Relaxed structures: MgHgZn4Te6

The amount of Al in MgHgZn4Te6 was varied, by putting it in place of one Zn atom (site 2 of 4) in cells of 48 and 12 atoms. In each cell the atoms and the lattice relaxed.

MgHgZn4Te6 (P3m1), relaxed in BEEF-vdW (VASP):
{"group": "P3m1", "cell": {"a": 4.484, "c": 22.261}, "sites": [["Hg", "1b", "1/3", "2/3", 0.6679], ["Mg", "1b", "1/3", "2/3", 0.0039], ["Te", "1b", "1/3", "2/3", 0.1311], ["Te", "1b", "1/3", "2/3", 0.4537], ["Te", "1b", "1/3", "2/3", 0.7972], ["Te", "1c", "2/3", "1/3", 0.2926], ["Te", "1c", "2/3", "1/3", 0.6139], ["Te", "1c", "2/3", "1/3", 0.9578], ["Zn", "1b", "1/3", "2/3", 0.3321], ["Zn", "1c", "2/3", "1/3", 0.1711], ["Zn", "1c", "2/3", "1/3", 0.4926], ["Zn", "1c", "2/3", "1/3", 0.8362]]}

MgHgZn4Te6 (P3m1), relaxed in LDA (GPAW):
{"group": "P3m1", "cell": {"a": 4.302, "c": 21.422}, "sites": [["Hg", "1b", "1/3", "2/3", 0.6673], ["Mg", "1b", "1/3", "2/3", 0.0046], ["Te", "1b", "1/3", "2/3", 0.1335], ["Te", "1b", "1/3", "2/3", 0.4544], ["Te", "1b", "1/3", "2/3", 0.7955], ["Te", "1c", "2/3", "1/3", 0.2941], ["Te", "1c", "2/3", "1/3", 0.6136], ["Te", "1c", "2/3", "1/3", 0.9547], ["Zn", "1b", "1/3", "2/3", 0.3331], ["Zn", "1c", "2/3", "1/3", 0.1729], ["Zn", "1c", "2/3", "1/3", 0.4928], ["Zn", "1c", "2/3", "1/3", 0.8336]]}

MgHgZn4Te6 (P3m1), relaxed in r2SCAN+SOC (our DFT code):
{"group": "P3m1", "cell": {"a": 4.399, "c": 21.841}, "sites": [["Hg", "1b", "1/3", "2/3", 0.6673], ["Mg", "1b", "1/3", "2/3", 0.0037], ["Te", "1b", "1/3", "2/3", 0.1322], ["Te", "1b", "1/3", "2/3", 0.4546], ["Te", "1b", "1/3", "2/3", 0.7955], ["Te", "1c", "2/3", "1/3", 0.2936], ["Te", "1c", "2/3", "1/3", 0.6147], ["Te", "1c", "2/3", "1/3", 0.9558], ["Zn", "1b", "1/3", "2/3", 0.3329], ["Zn", "1c", "2/3", "1/3", 0.1721], ["Zn", "1c", "2/3", "1/3", 0.4935], ["Zn", "1c", "2/3", "1/3", 0.8341]]}

Al substituting for Zn (site 2 of 4) in MgHgZn4Te6 (P3m1), 6.25% Al, relaxed in r2SCAN (our DFT code):
{"group": "P3m1", "cell": {"a": 8.825, "c": 21.89}, "sites": [["Al", "1a", 0, 0, 0.332], ["Hg", "1a", 0, 0, 0.6684], ["Hg", "3d", 0.0015, 0.5008, 0.6674], ["Mg", "1a", 0, 0, 0.0028], ["Mg", "3d", 0.5001, 0.0002, 0.0035], ["Te", "1a", 0, 0, 0.1317], ["Te", "1a", 0, 0, 0.4533], ["Te", "1a", 0, 0, 0.7969], ["Te", "1c", "2/3", "1/3", 0.2923], ["Te", "1c", "2/3", "1/3", 0.6149], ["Te", "1c", "2/3", "1/3", 0.9564], ["Te", "3d", 0.0001, 0.5001, 0.7964], ["Te", "3d", 0.0002, 0.5001, 0.1324], ["Te", "3d", 0.1661, 0.3322, 0.6133], ["Te", "3d", 0.1669, 0.3337, 0.9565], ["Te", "3d", 0.1671, 0.3343, 0.2936], ["Te", "3d", 0.5009, 0.0018, 0.4544], ["Zn", "1c", "2/3", "1/3", 0.1704], ["Zn", "1c", "2/3", "1/3", 0.4954], ["Zn", "1c", "2/3", "1/3", 0.8346], ["Zn", "3d", 0.1661, 0.3322, 0.1701], ["Zn", "3d", 0.167, 0.3339, 0.8347], ["Zn", "3d", 0.1691, 0.3381, 0.4935], ["Zn", "3d", 0.5035, 0.007, 0.3343]]}

Al substituting for Zn (site 2 of 4) in MgHgZn4Te6 (P3m1), 6.25% Al, relaxed in PBEsol (our DFT code):
{"group": "P3m1", "cell": {"a": 8.756, "c": 21.723}, "sites": [["Al", "1a", 0, 0, 0.3322], ["Hg", "1a", 0, 0, 0.6678], ["Hg", "3d", 0.0014, 0.5007, 0.6672], ["Mg", "1a", 0, 0, 0.0033], ["Mg", "3d", 0.5002, 0.0004, 0.0039], ["Te", "1a", 0, 0, 0.1326], ["Te", "1a", 0, 0, 0.4543], ["Te", "1a", 0, 0, 0.796], ["Te", "1c", "2/3", "1/3", 0.2926], ["Te", "1c", "2/3", "1/3", 0.6151], ["Te", "1c", "2/3", "1/3", 0.9553], ["Te", "3d", 0.0001, 0.5001, 0.1331], ["Te", "3d", 0.0002, 0.5001, 0.7958], ["Te", "3d", 0.1662, 0.3324, 0.6136], ["Te", "3d", 0.1669, 0.3337, 0.9555], ["Te", "3d", 0.1681, 0.3362, 0.294], ["Te", "3d", 0.501, 0.0019, 0.4548], ["Zn", "1c", "2/3", "1/3", 0.1708], ["Zn", "1c", "2/3", "1/3", 0.4954], ["Zn", "1c", "2/3", "1/3", 0.8337], ["Zn", "3d", 0.1662, 0.3324, 0.1707], ["Zn", "3d", 0.1668, 0.3337, 0.8339], ["Zn", "3d", 0.169, 0.3379, 0.4934], ["Zn", "3d", 0.5035, 0.007, 0.3345]]}

Al substituting for Zn (site 2 of 4) in MgHgZn4Te6 (P3m1), 6.25% Al, relaxed in BEEF-vdW (VASP):
{"group": "P3m1", "cell": {"a": 9.023, "c": 22.194}, "sites": [["Al", "1a", 0, 0, 0.332], ["Hg", "1a", 0, 0, 0.6711], ["Hg", "3d", 0.0032, 0.5016, 0.6675], ["Mg", "1a", 0, 0, 0.001], ["Mg", "3d", 0.5002, 0.0004, 0.0032], ["Te", "1a", 0, 0, 0.1299], ["Te", "1a", 0, 0, 0.4531], ["Te", "1a", 0, 0, 0.7998], ["Te", "1c", "2/3", "1/3", 0.2913], ["Te", "1c", "2/3", "1/3", 0.6157], ["Te", "1c", "2/3", "1/3", 0.9578], ["Te", "3d", 0, 0.5, 0.7976], ["Te", "3d", 0.0006, 0.5003, 0.1319], ["Te", "3d", 0.165, 0.33, 0.6136], ["Te", "3d", 0.1655, 0.3311, 0.2934], ["Te", "3d", 0.1673, 0.3346, 0.958], ["Te", "3d", 0.5012, 0.0023, 0.4547], ["Zn", "1c", "2/3", "1/3", 0.1679], ["Zn", "1c", "2/3", "1/3", 0.4956], ["Zn", "1c", "2/3", "1/3", 0.8344], ["Zn", "3d", 0.165, 0.33, 0.1685], ["Zn", "3d", 0.1681, 0.3361, 0.8349], ["Zn", "3d", 0.1694, 0.3387, 0.4927], ["Zn", "3d", 0.5041, 0.0083, 0.334]]}

Al substituting for Zn (site 2 of 4) in MgHgZn4Te6 (P3m1), 6.25% Al, relaxed in r2SCAN+SOC (our DFT code):
{"group": "P3m1", "cell": {"a": 8.824, "c": 21.865}, "sites": [["Al", "1a", 0, 0, 0.3321], ["Hg", "1a", 0, 0, 0.668], ["Hg", "3d", 0.0014, 0.5007, 0.6673], ["Mg", "1a", 0, 0, 0.0027], ["Mg", "3d", 0.5001, 0.0002, 0.0034], ["Te", "1a", 0, 0, 0.1317], ["Te", "1a", 0, 0, 0.4536], ["Te", "1a", 0, 0, 0.7963], ["Te", "1c", "2/3", "1/3", 0.2925], ["Te", "1c", "2/3", "1/3", 0.6155], ["Te", "1c", "2/3", "1/3", 0.9562], ["Te", "3d", 0.0001, 0.5001, 0.7959], ["Te", "3d", 0.0002, 0.5001, 0.1324], ["Te", "3d", 0.1662, 0.3325, 0.6139], ["Te", "3d", 0.1669, 0.3337, 0.9563], ["Te", "3d", 0.1673, 0.3346, 0.2938], ["Te", "3d", 0.5009, 0.0017, 0.4548], ["Zn", "1c", "2/3", "1/3", 0.1705], ["Zn", "1c", "2/3", "1/3", 0.4957], ["Zn", "1c", "2/3", "1/3", 0.8341], ["Zn", "3d", 0.1662, 0.3323, 0.1701], ["Zn", "3d", 0.1669, 0.3338, 0.8343], ["Zn", "3d", 0.1691, 0.3381, 0.4938], ["Zn", "3d", 0.5033, 0.0067, 0.3344]]}

Al substituting for Zn (site 2 of 4) in MgHgZn4Te6 (P3m1), 6.25% Al, relaxed in HSE06 (our DFT code):
{"group": "P3m1", "cell": {"a": 8.876, "c": 21.838}, "sites": [["Al", "1a", 0, 0, 0.3297], ["Hg", "1a", 0, 0, 0.6675], ["Hg", "3d", 0.0015, 0.5007, 0.6668], ["Mg", "1a", 0, 0, 0.0033], ["Mg", "3d", 0.5001, 0.0001, 0.0031], ["Te", "1a", 0, 0, 0.1325], ["Te", "1a", 0, 0, 0.4524], ["Te", "1a", 0, 0, 0.7963], ["Te", "1c", "2/3", "1/3", 0.2929], ["Te", "1c", "2/3", "1/3", 0.6166], ["Te", "1c", "2/3", "1/3", 0.9569], ["Te", "3d", 0.0002, 0.5001, 0.1321], ["Te", "3d", 0.0003, 0.5001, 0.7961], ["Te", "3d", 0.1661, 0.3321, 0.6147], ["Te", "3d", 0.1666, 0.3331, 0.957], ["Te", "3d", 0.168, 0.3361, 0.2939], ["Te", "3d", 0.5007, 0.0015, 0.4552], ["Zn", "1c", "2/3", "1/3", 0.1704], ["Zn", "1c", "2/3", "1/3", 0.4957], ["Zn", "1c", "2/3", "1/3", 0.834], ["Zn", "3d", 0.1666, 0.3332, 0.1701], ["Zn", "3d", 0.1669, 0.3339, 0.8343], ["Zn", "3d", 0.168, 0.336, 0.4933], ["Zn", "3d", 0.5022, 0.0044, 0.3341]]}

Al substituting for Zn (site 2 of 4) in MgHgZn4Te6 (P3m1), 6.25% Al, relaxed in LDA (CP2K):
{"group": "P3m1", "cell": {"a": 8.707, "c": 21.574}, "sites": [["Al", "1a", 0, 0, 0.3317], ["Hg", "1a", 0, 0, 0.6673], ["Hg", "3d", 0.0013, 0.5007, 0.6671], ["Mg", "1a", 0, 0, 0.0048], ["Mg", "3d", 0.0002, 0.5001, 0.004], ["Te", "1a", 0, 0, 0.1341], ["Te", "1a", 0, 0, 0.4541], ["Te", "1a", 0, 0, 0.7958], ["Te", "1c", "2/3", "1/3", 0.2929], ["Te", "1c", "2/3", "1/3", 0.6149], ["Te", "1c", "2/3", "1/3", 0.9551], ["Te", "3d", 0.0002, 0.5001, 0.1337], ["Te", "3d", 0.0002, 0.5001, 0.7959], ["Te", "3d", 0.1664, 0.3328, 0.6132], ["Te", "3d", 0.1664, 0.3328, 0.9552], ["Te", "3d", 0.1686, 0.3371, 0.2943], ["Te", "3d", 0.5009, 0.0019, 0.4549], ["Zn", "1c", "2/3", "1/3", 0.1711], ["Zn", "1c", "2/3", "1/3", 0.4949], ["Zn", "1c", "2/3", "1/3", 0.8332], ["Zn", "3d", 0.1666, 0.3332, 0.8334], ["Zn", "3d", 0.1666, 0.3333, 0.1713], ["Zn", "3d", 0.1687, 0.3375, 0.4928], ["Zn", "3d", 0.5034, 0.0067, 0.3343]]}

Al substituting for Zn (site 2 of 4) in MgHgZn4Te6 (P3m1), 25% Al, relaxed in r2SCAN (our DFT code):
12
Lattice="4.5018 0 0 -2.2509 3.8986 0 0 0 21.3172" pbc="T T T"
Mg 0 2.599 0.086
Te 0 2.599 2.915
Zn 2.251 1.3 3.635
Te 2.251 1.3 6.335
Al 0 2.599 7.005
Te 0 2.599 9.665
Zn 2.251 1.3 10.447
Te 2.251 1.3 13.084
Hg 0 2.599 14.179
Te 0 2.599 17.005
Zn 2.251 1.3 17.766
Te 2.251 1.3 20.45

Al substituting for Zn (site 2 of 4) in MgHgZn4Te6 (P3m1), 25% Al, relaxed in PBEsol (our DFT code):
12
Lattice="4.4753 0 0 -2.2377 3.8758 0 0 0 21.0817" pbc="T T T"
Mg 0 2.584 0.095
Te 0 2.584 2.914
Zn 2.238 1.292 3.597
Te 2.238 1.292 6.272
Al 0 2.584 6.924
Te 0 2.584 9.574
Zn 2.238 1.292 10.319
Te 2.238 1.292 12.943
Hg 0 2.584 14.008
Te 0 2.584 16.809
Zn 2.238 1.292 17.552
Te 2.238 1.292 20.213

Al substituting for Zn (site 2 of 4) in MgHgZn4Te6 (P3m1), 25% Al, relaxed in BEEF-vdW (VASP):
12
Lattice="4.5793 0 0 -2.2897 3.9658 0 0 0 21.7593" pbc="T T T"
Mg 0 2.644 0.088
Te 0 2.644 2.948
Zn 2.29 1.322 3.701
Te 2.29 1.322 6.46
Al 0 2.644 7.132
Te 0 2.644 9.832
Zn 2.29 1.322 10.652
Te 2.29 1.322 13.338
Hg 0 2.644 14.492
Te 0 2.644 17.388
Zn 2.29 1.322 18.174
Te 2.29 1.322 20.911

Al substituting for Zn (site 2 of 4) in MgHgZn4Te6 (P3m1), 25% Al, relaxed in LDA (GPAW):
12
Lattice="4.4136 0 0 -2.2068 3.8223 0 0 0 20.8399" pbc="T T T"
Mg 0 2.548 0.1
Te 0 2.548 2.885
Zn 2.207 1.274 3.548
Te 2.207 1.274 6.186
Al 0 2.548 6.854
Te 0 2.548 9.479
Zn 2.207 1.274 10.198
Te 2.207 1.274 12.788
Hg 0 2.548 13.85
Te 0 2.548 16.616
Zn 2.207 1.274 17.354
Te 2.207 1.274 19.973

Al substituting for Zn (site 2 of 4) in MgHgZn4Te6 (P3m1), 25% Al, relaxed in r2SCAN+SOC (our DFT code):
12
Lattice="4.5013 0 0 -2.2506 3.8982 0 0 0 21.296" pbc="T T T"
Mg 0 2.599 0.084
Te 0 2.599 2.913
Zn 2.251 1.299 3.632
Te 2.251 1.299 6.333
Al 0 2.599 7.003
Te 0 2.599 9.664
Zn 2.251 1.299 10.442
Te 2.251 1.299 13.083
Hg 0 2.599 14.157
Te 0 2.599 16.975
Zn 2.251 1.299 17.741
Te 2.251 1.299 20.424
